Relaxed structures: Mn3Ir4Ga

Biaxial strain was applied to Mn3Ir4Ga in the (001) plane. Positive strain is tensile. Indices refer to the conventional cell of the ordered crystal (Pmmm). On the tetragonal axes of the simpler crystal in which Mn and Ga aren't told apart, (001) is of the type {110}. The atoms and the rest of the lattice relaxed, so that the only stress is the imposed one.

Mn3Ir4Ga (Pmmm), -0.8% biaxial strain in the (001) plane, spin-polarized, relaxed in PBEsol (doubtful):
{"group": "Pmmm", "cell": {"a": 3.536, "b": 3.818, "c": 7.754}, "sites": [["Ga", "1c", 0, 0, 0.5], ["Ir", "1f", 0.5, 0.5, 0], ["Ir", "1h", 0.5, 0.5, 0.5], ["Ir", "2s", 0.5, 0, 0.2424], ["Mn", "1a", 0, 0, 0], ["Mn", "2r", 0, 0.5, 0.2411]]}

Mn3Ir4Ga (Pmmm), -1.6% biaxial strain in the (001) plane, spin-polarized, relaxed in PBEsol (doubtful):
{"group": "Pmmm", "cell": {"a": 3.507, "b": 3.787, "c": 7.815}, "sites": [["Ga", "1c", 0, 0, 0.5], ["Ir", "1f", 0.5, 0.5, 0], ["Ir", "1h", 0.5, 0.5, 0.5], ["Ir", "2s", 0.5, 0, 0.2422], ["Mn", "1a", 0, 0, 0], ["Mn", "2r", 0, 0.5, 0.2411]]}

Mn3Ir4Ga (Pmmm), -2.4% biaxial strain in the (001) plane, spin-polarized, relaxed in PBEsol (doubtful):
{"group": "Pmmm", "cell": {"a": 3.479, "b": 3.756, "c": 7.874}, "sites": [["Ga", "1c", 0, 0, 0.5], ["Ir", "1f", 0.5, 0.5, 0], ["Ir", "1h", 0.5, 0.5, 0.5], ["Ir", "2s", 0.5, 0, 0.242], ["Mn", "1a", 0, 0, 0], ["Mn", "2r", 0, 0.5, 0.2409]]}

Mn3Ir4Ga (Pmmm), -2.4% biaxial strain in the (001) plane, other dimensions held, spin-polarized, relaxed in PBEsol (doubtful):
{"group": "Pmmm", "cell": {"a": 3.479, "b": 3.756, "c": 7.7}, "sites": [["Ga", "1c", 0, 0, 0.5], ["Ir", "1f", 0.5, 0.5, 0], ["Ir", "1h", 0.5, 0.5, 0.5], ["Ir", "2s", 0.5, 0, 0.2424], ["Mn", "1a", 0, 0, 0], ["Mn", "2r", 0, 0.5, 0.2412]]}
